Relaxed structures: Au2Zn3

Films of Au2Zn3 were cut with (010) or (100) faces. Each has the bulk's composition, and bare surfaces. The in-plane lattice was held at the bulk's, and all atoms relaxed.

The (010) surface of Au2Zn3 (Fdd2), 13.2 Å film, relaxed in r2SCAN:
20
Lattice="5.008 0 0 -2.504 4.6492 0 0 0 25.4824" pbc="T T F"
Zn -2.203 4.586 6.756
Au 1.342 2.37 7.032
Zn 2.806 0.211 7.312
Au -1.139 2.653 8.384
Zn 0.034 0.35 9.303
Zn 1.482 2.562 9.737
Au 2.495 0.116 10.282
Zn -0.96 2.191 10.992
Au 2.476 4.147 11.877
Zn 1.345 1.736 12.417
Zn 0.093 4.061 13.065
Au 3.728 1.822 13.605
Zn -2.212 4.516 14.491
Au 1.243 2.441 15.2
Zn 2.734 0.237 15.745
Zn -1.218 2.675 16.179
Au 0.113 0.328 17.099
Zn 1.554 2.535 18.171
Au 2.594 0.045 18.45
Zn -0.951 2.262 18.726

The (010) surface of Au2Zn3 (Fdd2), 13.2 Å film, relaxed in PBEsol:
20
Lattice="4.9833 0 0 -2.4916 4.6012 0 0 0 25.4824" pbc="T T F"
Zn -2.198 4.489 6.737
Au 1.303 2.309 7.104
Zn 2.788 0.184 7.398
Au -1.159 2.607 8.413
Zn 0.047 0.352 9.265
Zn 1.484 2.546 9.773
Au 2.479 0.104 10.299
Zn -0.949 2.167 11.016
Au 2.48 4.173 11.856
Zn 1.365 1.775 12.421
Zn 0.119 4.076 13.061
Au 3.725 1.873 13.626
Zn -2.195 4.467 14.466
Au 1.233 2.404 15.183
Zn 2.73 0.246 15.709
Zn -1.199 2.653 16.217
Au 0.087 0.307 17.069
Zn 1.542 2.485 18.084
Au 2.549 0.008 18.378
Zn -0.952 2.188 18.745
